Relaxed structures: Sc3Al2N5

One point defect at a time was put into Sc3Al2N5: N vacancy (next to 1 Al and 5 Sc); N vacancy (next to 3 Al and 3 Sc); Al-on-Sc antisite (site 1 of 2). The perfect cell has 30 atoms. Its lattice was held, and the atoms relaxed.

A neutral N vacancy (next to 1 Al and 5 Sc) in Sc3Al2N5 (C2/m), 30-atom cell, relaxed in PBEsol (Quantum ESPRESSO):
29
Lattice="-5.0682 -4.5939 -0.0001 -5.0682 4.5939 -0.0001 3.6859 0 -6.501" pbc="T T T"
Sc -1.374 -3.063 -6.484
N -2.752 -1.512 -5.78
N 2.316 -0.02 -5.78
Sc 0.9 1.531 -5.178
Sc 0.878 -1.498 -5.11
Sc -4.19 -0.033 -5.11
N -5.601 -1.526 -4.45
N -0.533 -0.006 -4.45
N -5.59 1.531 -4.441
Al -1.836 -1.515 -3.909
Al -6.904 -0.016 -3.909
Al -1.797 1.531 -3.816
N -3.241 -3.063 -3.263
N -3.205 0.018 -3.266
N -3.205 3.045 -3.266
Al -4.637 -1.539 -2.598
Al 0.431 0.008 -2.598
Al -4.624 1.531 -2.598
N -0.846 -1.533 -2.062
N -5.915 0.002 -2.062
N -0.838 1.531 -2.062
Sc -7.392 1.531 -1.436
Sc -7.355 -1.523 -1.333
Sc -2.287 -0.009 -1.333
N -3.695 -1.531 -0.713
N -8.763 0 -0.713
N -3.712 1.531 -0.712
Sc -5.043 -0.032 -0.025
Sc -5.043 3.094 -0.025

A neutral N vacancy (next to 3 Al and 3 Sc) in Sc3Al2N5 (C2/m), 30-atom cell, relaxed in PBEsol (Quantum ESPRESSO):
29
Lattice="-5.0682 -4.5939 -0.0001 -5.0682 4.5939 -0.0001 3.6859 0 -6.501" pbc="T T T"
Sc -1.364 3.063 -6.432
N -2.754 -1.531 -5.778
N 2.315 0.001 -5.789
N -2.753 1.53 -5.789
Sc 0.911 -1.531 -5.164
Sc -4.154 0.003 -5.158
Sc 0.914 1.529 -5.158
N -5.606 -1.531 -4.434
N -0.539 -0.016 -4.402
N -5.607 1.547 -4.403
Al -1.858 -1.531 -3.967
Al -6.884 0.017 -3.89
Al -1.815 1.514 -3.89
N -3.216 -3.057 -3.249
N -3.216 -0.005 -3.249
N -3.268 3.063 -3.233
Al -4.62 -1.531 -2.596
Al 0.508 0.063 -2.639
Al -4.561 1.468 -2.639
N -5.921 0.006 -2.066
N -0.853 1.526 -2.066
Sc -7.367 -1.531 -1.355
Sc -2.318 0.037 -1.333
Sc -7.386 1.494 -1.333
N -3.694 -1.531 -0.73
N -8.777 -0.004 -0.722
N -3.709 1.535 -0.722
Sc -5.075 -3.065 -0.009
Sc -5.075 0.003 -0.009

A neutral Al-on-Sc antisite (site 1 of 2) in Sc3Al2N5 (C2/m), 30-atom cell, relaxed in PBEsol (Quantum ESPRESSO):
30
Lattice="-5.0682 -4.5939 -0.0001 -5.0682 4.5939 -0.0001 3.6859 0 -6.501" pbc="T T T"
N 2.293 0 -5.857
N -2.745 -1.531 -5.785
N -2.745 1.531 -5.785
Sc 0.913 -1.526 -5.152
Sc 0.913 1.526 -5.152
Sc -4.145 0 -5.12
N -0.521 0 -4.454
N -5.59 -1.53 -4.433
N -5.59 1.53 -4.433
Al -1.817 -1.518 -3.877
Al -6.891 0 -3.879
Al -1.817 1.518 -3.877
N -3.231 -3.071 -3.253
N -3.231 3.071 -3.253
N -3.182 0 -3.173
Al -4.601 -1.52 -2.604
Al 0.415 0 -2.6
Al -4.601 1.52 -2.604
N -5.927 0 -2.057
N -0.904 -1.472 -2.041
N -0.904 1.472 -2.041
Sc -7.359 -1.55 -1.363
Al -2.336 0 -1.358
Sc -7.359 1.55 -1.363
N -3.674 -1.496 -0.75
N -8.763 0 -0.695
N -3.674 1.496 -0.75
Sc -5.077 -3.071 -0.021
Sc -5.06 0 -0.012
Sc -5.077 3.071 -0.021
